Relaxed structures: Zr2CAl

Films of Zr2CAl with (10-10) faces were cut to different thicknesses. Each has the bulk's composition, and bare surfaces. Indices refer to the conventional cell of the ordered crystal (P63/mmc). The in-plane lattice was held at the bulk's, and all atoms relaxed.

The (10-10) surface of Zr2CAl (P63/mmc), 5.7 Å film, relaxed in PBEsol:
16
Lattice="3.2894 0 0 0 14.5184 0 0 0 17.7481" pbc="T T F"
Al 0 10.889 6.25
Zr 0 1.882 7.092
Zr 0 5.377 7.092
C 1.645 0.498 7.502
C 1.645 6.762 7.502
Zr 0 8.312 7.984
Zr 0 13.466 7.984
Al 1.645 10.889 8.427
Al 0 3.63 9.321
Zr 1.645 1.052 9.764
Zr 1.645 6.207 9.764
C 0 7.757 10.246
C 0 14.021 10.246
Zr 1.645 9.141 10.657
Zr 1.645 12.636 10.657
Al 1.645 3.63 11.498

The (10-10) surface of Zr2CAl (P63/mmc), 5.7 Å film, relaxed in r2SCAN:
16
Lattice="3.3181 0 0 0 14.5966 0 0 0 17.7481" pbc="T T F"
Al 0 10.947 6.251
Zr 0 1.91 7.074
Zr 0 5.388 7.074
C 1.659 0.525 7.506
C 1.659 6.773 7.506
Zr 0 8.354 7.962
Zr 0 13.541 7.962
Al 1.659 10.947 8.423
Al 0 3.649 9.325
Zr 1.659 1.056 9.786
Zr 1.659 6.242 9.786
C 0 7.824 10.242
C 0 14.071 10.242
Zr 1.659 9.209 10.674
Zr 1.659 12.686 10.674
Al 1.659 3.649 11.497

The (10-10) surface of Zr2CAl (P63/mmc), 8.5 Å film, relaxed in PBEsol:
24
Lattice="3.2894 0 0 0 14.5184 0 0 0 20.5969" pbc="T T F"
Zr 0 1.825 6.843
Zr 0 5.435 6.843
Al 0 10.889 6.855
C 1.645 0.494 7.437
C 1.645 6.766 7.437
Zr 0 8.211 8.199
Zr 0 13.566 8.199
Al 0 3.63 9.074
Al 1.645 10.889 9.094
Zr 1.645 1.357 9.585
Zr 1.645 5.903 9.585
C 0 0 10.298
C 0 7.259 10.298
Zr 1.645 8.616 11.011
Zr 1.645 13.162 11.011
Al 1.645 3.63 11.503
Al 0 10.889 11.523
Zr 0 0.952 12.398
Zr 0 6.307 12.398
C 1.645 7.753 13.16
C 1.645 14.025 13.16
Al 0 3.63 13.742
Zr 0 9.084 13.754
Zr 0 12.694 13.754

The (10-10) surface of Zr2CAl (P63/mmc), 8.5 Å film, relaxed in r2SCAN:
24
Lattice="3.3181 0 0 0 14.5966 0 0 0 20.5969" pbc="T T F"
Zr 0 1.841 6.817
Zr 0 5.457 6.817
Al 0 10.947 6.841
C 1.659 0.516 7.409
C 1.659 6.783 7.409
Zr 0 8.26 8.176
Zr 0 13.635 8.176
Al 0 3.649 9.078
Al 1.659 10.947 9.079
Zr 1.659 1.363 9.584
Zr 1.659 5.935 9.584
C 0 0 10.298
C 0 7.298 10.298
Zr 1.659 8.662 11.013
Zr 1.659 13.233 11.013
Al 1.659 3.649 11.517
Al 0 10.947 11.519
Zr 0 0.961 12.421
Zr 0 6.337 12.421
C 1.659 7.814 13.188
C 1.659 14.081 13.188
Al 0 3.649 13.756
Zr 0 9.14 13.78
Zr 0 12.755 13.78

The (10-10) surface of Zr2CAl (P63/mmc), 11.4 Å film, relaxed in PBEsol:
32
Lattice="3.2894 0 0 0 14.5184 0 0 0 23.4457" pbc="T T F"
Zr 0 1.749 6.766
Zr 0 5.51 6.766
Al 0 10.889 7.064
C 1.645 0.436 7.396
C 1.645 6.823 7.396
Zr 0 8.228 8.247
Zr 0 13.549 8.247
Al 0 3.63 8.988
Al 1.645 10.889 9.327
Zr 1.645 1.361 9.505
Zr 1.645 5.898 9.505
C 0 0.023 10.305
C 0 7.236 10.305
Zr 1.645 8.498 11.175
Zr 1.645 13.279 11.175
Al 1.645 3.63 11.453
Al 0 10.889 11.992
Zr 0 1.239 12.271
Zr 0 6.02 12.271
C 1.645 7.282 13.141
C 1.645 14.496 13.141
Zr 0 8.621 13.941
Zr 0 13.157 13.941
Al 0 3.63 14.118
Al 1.645 10.889 14.458
Zr 1.645 0.969 15.199
Zr 1.645 6.29 15.199
C 0 7.695 16.05
C 0 14.082 16.05
Al 1.645 3.63 16.382
Zr 1.645 9.008 16.68
Zr 1.645 12.769 16.68

The (10-10) surface of Zr2CAl (P63/mmc), 11.4 Å film, relaxed in r2SCAN:
32
Lattice="3.3181 0 0 0 14.5966 0 0 0 23.4457" pbc="T T F"
Zr 0 1.769 6.727
Zr 0 5.529 6.727
Al 0 10.947 7.029
C 1.659 0.464 7.358
C 1.659 6.834 7.358
Zr 0 8.278 8.211
Zr 0 13.616 8.211
Al 0 3.649 8.98
Al 1.659 10.947 9.292
Zr 1.659 1.371 9.49
Zr 1.659 5.927 9.49
C 0 0.017 10.29
C 0 7.281 10.29
Zr 1.659 8.548 11.167
Zr 1.659 13.347 11.167
Al 1.659 3.649 11.447
Al 0 10.947 11.999
Zr 0 1.25 12.279
Zr 0 6.049 12.279
C 1.659 7.315 13.156
C 1.659 14.579 13.156
Zr 0 8.669 13.956
Zr 0 13.226 13.956
Al 0 3.649 14.154
Al 1.659 10.947 14.466
Zr 1.659 0.98 15.235
Zr 1.659 6.318 15.235
C 0 7.762 16.088
C 0 14.133 16.088
Al 1.659 3.649 16.417
Zr 1.659 9.068 16.719
Zr 1.659 12.827 16.719

The (10-10) surface of Zr2CAl (P63/mmc), 14.2 Å film, relaxed in PBEsol:
40
Lattice="3.2894 0 0 0 14.5184 0 0 0 26.2946" pbc="T T F"
Zr 0 1.718 6.765
Zr 0 5.541 6.765
Al 0 10.889 7.044
C 1.645 0.4 7.378
C 1.645 6.86 7.378
Zr 0 8.256 8.249
Zr 0 13.521 8.249
Al 0 3.63 8.99
Al 1.645 10.889 9.337
Zr 1.645 1.345 9.478
Zr 1.645 5.914 9.478
C 0 0.001 10.306
C 0 7.258 10.306
Zr 1.645 8.508 11.195
Zr 1.645 13.269 11.195
Al 1.645 3.63 11.418
Zr 0 1.255 12.231
Zr 0 6.004 12.231
Al 0 10.889 12.161
C 1.645 0 13.147
C 1.645 7.259 13.147
Al 0 3.63 14.134
Zr 0 8.514 14.063
Zr 0 13.263 14.063
Al 1.645 10.889 14.876
Zr 1.645 1.249 15.1
Zr 1.645 6.01 15.1
C 0 -0.001 15.988
C 0 7.26 15.988
Zr 1.645 8.605 16.816
Zr 1.645 13.173 16.816
Al 1.645 3.63 16.958
Al 0 10.889 17.305
Zr 0 0.997 18.045
Zr 0 6.262 18.045
C 1.645 7.659 18.916
C 1.645 14.119 18.916
Al 0 3.63 19.251
Zr 0 8.977 19.53
Zr 0 12.801 19.53

The (10-10) surface of Zr2CAl (P63/mmc), 14.2 Å film, relaxed in r2SCAN:
40
Lattice="3.3181 0 0 0 14.5966 0 0 0 26.2946" pbc="T T F"
Zr 0 1.745 6.719
Zr 0 5.554 6.719
Al 0 10.947 6.99
C 1.659 0.431 7.329
C 1.659 6.867 7.329
Zr 0 8.303 8.2
Zr 0 13.592 8.2
Al 0 3.649 8.988
Al 1.659 10.947 9.275
Zr 1.659 1.353 9.455
Zr 1.659 5.946 9.455
C 0 7.307 10.282
C 0 14.588 10.282
Zr 1.659 8.563 11.173
Zr 1.659 13.332 11.173
Al 1.659 3.649 11.399
Zr 0 1.263 12.222
Zr 0 6.035 12.222
Al 0 10.947 12.161
C 1.659 0 13.147
C 1.659 7.298 13.147
Al 0 3.649 14.134
Zr 0 8.562 14.072
Zr 0 13.333 14.072
Al 1.659 10.947 14.895
Zr 1.659 1.265 15.122
Zr 1.659 6.033 15.122
C 0 0.009 16.013
C 0 7.29 16.013
Zr 1.659 8.651 16.84
Zr 1.659 13.244 16.84
Al 1.659 3.649 17.019
Al 0 10.947 17.307
Zr 0 1.005 18.095
Zr 0 6.293 18.095
C 1.659 7.73 18.966
C 1.659 14.165 18.966
Al 0 3.649 19.305
Zr 0 9.043 19.576
Zr 0 12.852 19.576
